Computed properties of NaLi3B4C4 (P-6m2)

This crystal was derived from NaBC (P-6m2) by replacing 75% of the Na by Li in an ordered pattern.

Structure relaxed by r2SCAN in our DFT code. Relaxed separately: the hybrid HSE06 (our DFT code) and PBEsol (our DFT code).

Computing times, on virtual CPUs of a shared AMD EPYC server
Method | k-points | One run
r2SCAN (our DFT code) | 7×6×6 | 20 s on 1 CPU
PBEsol (our DFT code) | 7×6×6 | 14 s on 1 CPU
LAK (VASP) | 7×6×6 | not given
HSE06 (our DFT code) | 7×6×6 | 59 s on 2 CPUs
HSEsol (our DFT code) | 7×6×6 | 57 s on 2 CPUs
One run is the wall time to compute the 12-atom cell from scratch, at fixed geometry with those k-points, plus any analysis of its bands, orbitals and charges, which differs between methods.

The formation energy's elemental references include diamond-cubic C. HSE06 tends to make a metal's bands too wide and its moments too large, so a GGA is often nearer to measurement. The density of states is a broadened average over interpolated bands, and can be 20% or more from the value at the Fermi level itself.

{"space_group": "P-6m2 (No. 187)", "abc_angstrom": [5.519, 5.519, 3.742], "angles": [90, 90, 120], "sites": [["B", "1b", 0, 0, 0.5], ["B", "3k", 0.5011, 0.0021, 0.5], ["C", "3k", 0.1657, 0.3314, 0.5], ["C", "1f", 0.6667, 0.3333, 0.5], ["Li", "3j", 0.3304, 0.1652, 0], ["Na", "1c", 0.3333, 0.6667, 0]]}

Property | Method and value
Formation energy (eV/atom) | r2SCAN gives −0.357, HSE06 gives −0.293, PBEsol gives −0.261
Volume per atom (Å³) | r2SCAN gives 8.23, HSE06 gives 8.20, PBEsol gives 8.18
Bulk modulus (GPa) | r2SCAN gives 153, HSE06 gives 156, PBEsol gives 151
Density of states within 0.4 eV of E_F (states/eV per atom) | r2SCAN gives 0.03, HSE06 gives 0.02, PBEsol gives 0.05
Shear modulus (GPa) | r2SCAN gives 116, HSE06 gives 114, PBEsol gives 112

It has no band gap in r2SCAN, and the states at the Fermi level are mainly C p and B p. It has none in HSE06 or HSEsol either. GAM in the program VASP disagrees on the formation energy, giving 0.029 eV/atom.

At 0 K, PBEsol finds no imaginary vibration at the zone centre. Its r2SCAN energy of mixing from NaBC and LiBC in the P-6m2 structure is +31 meV/atom.